LiY2AuO2Te2 (P-4m2)

LiY2AuO2Te2 was derived from LiLa2AuO2Te2 (P-4m2) by replacing La by Y.

Structure relaxed by r2SCAN in our DFT code. Also run on that structure: the hybrid HSE06 (our DFT code). Relaxed separately: PBEsol (our DFT code) and the machine-learned potential MACE-MPA-0.

Computing times, on virtual CPUs of a shared AMD EPYC server
Method | k-points | One run
r2SCAN (our DFT code) | 9×9×4 | 89 s on 1 CPU
r2SCAN (VASP) | 9×9×4 | not given
PBEsol (our DFT code) | 9×9×4 | 58 s on 1 CPU
revTPSS (VASP) | 9×9×4 | not given
TASK (VASP) | 9×9×4 | not given
HSE06 (our DFT code) | 5×5×2 | 70 s on 1 CPU
MACE-MPA-0 | n/a | under 1 s on 1 CPU
One run is the wall time to compute the 8-atom cell from scratch, at fixed geometry with those k-points, plus any analysis of its bands, orbitals and charges, which differs between methods.

Spin-orbit coupling is left out of the properties listed below, though the crystal holds Te.

Property | Method and value
Band gap (eV) | r2SCAN gives 0.89, HSE06 gives 1.39, PBEsol gives 0.62
Formation energy (eV/atom) | r2SCAN gives −2.209, PBEsol gives −2.041, MACE-MPA-0 gives −2.059
Volume per atom (Å³) | r2SCAN gives 19.81, PBEsol gives 19.16, MACE-MPA-0 gives 20.12
Bulk modulus (GPa) | PBEsol gives 75, MACE-MPA-0 gives 66
Harmonic-mean electron mass (m_e) | r2SCAN gives 0.769, PBEsol gives 0.785
Harmonic-mean hole mass (m_e) | r2SCAN gives 0.45
Shear modulus (GPa) | PBEsol gives 36, MACE-MPA-0 gives 28
Debye temperature from elasticity (K) | PBEsol gives 276, MACE-MPA-0 gives 246
Highest TO phonon at Γ (cm⁻¹) | PBEsol gives 470, MACE-MPA-0 gives 423

In r2SCAN the gap is indirect; the conduction edge is mainly Au s and Y d.

At 0 K, PBEsol finds no imaginary vibration at the zone centre.

The crystal is tetragonal (P-4m2). Its primitive cell in fractional coordinates:
a, b, c = 4.036, 4.036, 9.727 Å; α, β, γ = 90°, 90°, 90°
Li 0 0 0
O 0.5 0.5 0.5
O 0 0 0.5
Te 0 0.5 0.7995
Te 0.5 0 0.2005
Y 0 0.5 0.3925
Y 0.5 0 0.6075
Au 0.5 0.5 0

Y has 4 O at 2.27 Å.